Tetragonal MgHg2Be2Se5 from first principles

MgHg2Be2Se5 was modelled from MgHg2Zn2Se5 (I-4m2; itself made from MgHg4Te5 by substitution) by replacing Zn by Be.

How was it computed?
Structure relaxed by HSE06 in the program VASP. Relaxed separately: r2SCAN (VASP) and the machine-learned potential PET-OMAD-S.

Computing times, on virtual CPUs of a shared Intel Xeon server
Method | k-points | One run
HSE06 (VASP) | 4×4×4 | 7.8 min on 16 CPUs
r2SCAN (VASP) | 6×6×6 | 2.3 min on 4 CPUs
TASK (VASP) | 6×6×6 | 15 min on 1 CPU
G0W0@PBEsol (VASP) | 3×3×3 | 22 min on 16 CPUs
evGW0@r2SCAN (VASP) | 2×2×2 | 9.8 min on 16 CPUs
PET-OMAD-S | n/a | under 1 s on 1 CPU
One run is the wall time to compute the 10-atom cell from scratch, at fixed geometry with those k-points, plus any analysis of its bands, orbitals and charges, which differs between methods. Semilocal runs correct the energies, forces and stresses of HSE06 (VASP) for a coarse k-mesh, and a single run's time leaves them out.

Spin-orbit coupling is left out of the properties listed below, though the crystal holds Hg. The HSE06 k-mesh is coarse, which can put its gap about 0.05 eV off.

Where are the atoms?
data_MgHg2Be2Se5
_symmetry_space_group_name_H-M 'I-4m2'
_symmetry_Int_Tables_number 119
_cell_length_a 3.974
_cell_length_b 3.974
_cell_length_c 29.591
_cell_angle_alpha 90
_cell_angle_beta 90
_cell_angle_gamma 90
loop_
_atom_site_label
_atom_site_fract_x
_atom_site_fract_y
_atom_site_fract_z
Mg1 0 0 0.5
Be1 0 0 0.2903
Se1 0 0.5 0.25
Se2 0.5 0 0.171
Se3 0 0.5 0.0532
Hg1 0 0 0.112

What does the calculation predict?
Property | HSE06 | r2SCAN | PET-OMAD-S
Band gap (eV) | 1.70 | 1.21 | n/a
Formation energy (eV/atom) | −0.700 | −0.687 | −0.580
Volume per atom (Å³) | 23.36 | 23.49 | 22.97
Bulk modulus (GPa) | n/a | n/a | 58
Harmonic-mean electron mass (m_e) | n/a | 0.132 | n/a
Harmonic-mean hole mass (m_e) | n/a | 0.32 | n/a

In HSE06 the gap is direct; the valence edge is mainly Se p; the conduction edge is mainly Hg s and Se s. The self-consistent evGW0@r2SCAN in the program VASP gives a band gap of 1.84 eV. PBEsol in the program Quantum ESPRESSO disagrees on the band gap, giving 0.71 eV.

What is known of its stability?
At 0 K, PET-OMAD-S finds no imaginary vibration in a supercell of 40 atoms.